Crystal record: Ti5Pd (Cmmm)

Ti5Pd was derived from Nb5Pd (Cmmm) by replacing Nb by Ti.

r2SCAN: meta-GGA DFT, gave the structure
HSE06: hybrid DFT, relaxed for itself
PBEsol: plane-wave DFT, relaxed for itself
MACE-MPA-0: machine-learned potential, relaxed for itself

Computing times, on virtual CPUs of a shared AMD EPYC server
Method | k-points | One run
r2SCAN | 9×9×12 | 68 s on 1 CPU
PBEsol | 9×9×12 | 41 s on 1 CPU
r2SCAN (second run) | 9×9×12 | 50 s on 1 CPU
HSE06 | 7×7×10 | 51 s on 6 CPUs
HSE03 | 7×7×10 | 44 s on 6 CPUs
MACE-MPA-0 | n/a | under 1 s on 1 CPU
One run is the wall time to compute the 6-atom cell from scratch, at fixed geometry with those k-points, plus any analysis of its bands, orbitals and charges, which differs between methods.

HSE06 tends to make a metal's bands too wide and its moments too large, so a GGA is often nearer to measurement. The density of states is a broadened average over interpolated bands, and can be 20% or more from the value at the Fermi level itself.

The crystal is orthorhombic (Cmmm). Its primitive cell in extended XYZ format, in Å:
6
Lattice="0 2.2097 -6.9211 0 2.2097 6.9211 3.2289 0 0" pbc="T T T"
Ti 0 0 0
Ti 0 2.21 -2.185
Ti 0 2.21 2.185
Ti 1.614 2.21 -4.461
Ti 1.614 2.21 4.461
Pd 1.614 2.21 0

At 0 K, r2SCAN finds no imaginary vibration at the zone centre, though MACE-MPA-0 finds almost no stiffness against one strain.

Property | r2SCAN | HSE06 | PBEsol | MACE-MPA-0
Formation energy (eV/atom) | −0.180 | −0.166 | −0.197 | −0.188
Volume per atom (Å³) | 16.46 | 16.43 | 15.96 | 16.51
Bulk modulus (GPa) | n/a | n/a | 133 | n/a
Density of states at E_F (states/eV per atom) | 1.24 | 0.81 | 1.35 | n/a
Shear modulus (GPa) | n/a | n/a | 34 | n/a
Debye temperature from elasticity (K) | n/a | n/a | 318 | n/a
Highest phonon at Γ (cm⁻¹) | 277 | 289 | 274 | 212

It has no band gap in r2SCAN, and the states at the Fermi level are mainly Ti d. It has none in HSE06 or HSE03 either.